MgTm4Co (F-43m)

The starting structure is Materials Project mp-1208060.

Method
VASP relaxed the atoms and the lattice in PBE, with PBE PAW potentials (Mg, Co, Tm_3), a 520 eV cutoff, Gaussian smearing of 0.1 eV and 4×4×4 k-points along the computed cell's own vectors. The spins are collinear and spin–orbit coupling is left out, so no moment has an orbital part. An atom's moment is the part within a sphere round it, so the atoms' moments needn't add up to the cell's.

Computing times, on virtual CPUs of a shared Intel Xeon server
Method | k-points | Work | Runs | Total CPU time
PBE (VASP) | 4×4×4 | 1 cell of 24 atoms, relaxed | 4 | 5.2 h
A total includes any relaxation, mostly from another method's geometry, and further runs for band edges, spin states, other properties or references, whose cells and meshes can differ.

The 4f electrons of Tm are frozen in the core, as in Tm³⁺, so no computed moment includes theirs. By Hund's rules the free ion has 7 μB, from spin and orbit together, and a crystal's field can lower that. The PBE formation energy is against the pure elements, each relaxed by the same method, and has no fitted corrections. In a test on known compounds, such values lay typically 0.05 eV per atom from measured enthalpies, and over 0.18 in one case of ten. It doesn't show whether the crystal is stable against other compounds.

Structure
The crystal is cubic, F-43m (No. 216), with a = 13.369 Å. These and the sites are of the conventional cell, and the computed one has 24 atoms.

Element | Site | Position | Spin moment in PBE, without the 4f electrons of Tm (μB)
Mg | 16e | 0.1707, 0.1707, 0.6707 | 0.00
Co | 16e | 0.1095, 0.1095, 0.1095 | 0.00
Tm | 16e | 0.0938, 0.0938, 0.9062 | 0.00
Tm | 24g | 0.0636, 1/4, 1/4 | 0.00
Tm | 24f | 0, 0, 0.3127 | 0.00

Results
Property | Method and value
Net spin moment of the 24-atom cell, without the 4f electrons of Tm | PBE gives 0.00 μB
Formation energy | PBE gives −0.160 eV/atom
Volume | PBE gives 24.89 Å³ per atom

In PBE the state given has no atom with a moment of 0.1 μB or more, and no gap or one of under 0.1 eV. Its spins started with sizes of 2.5 μB on Co. The crystal was first relaxed from a start with parallel spins, and two other patterns of signs were then tried at that geometry. Both ended with much the same moments as the first. An order that wasn't tried may lie lower. The relaxation kept the symmetry of the atoms and their starting spins. Any distortions of under 0.02 Å were then averaged out.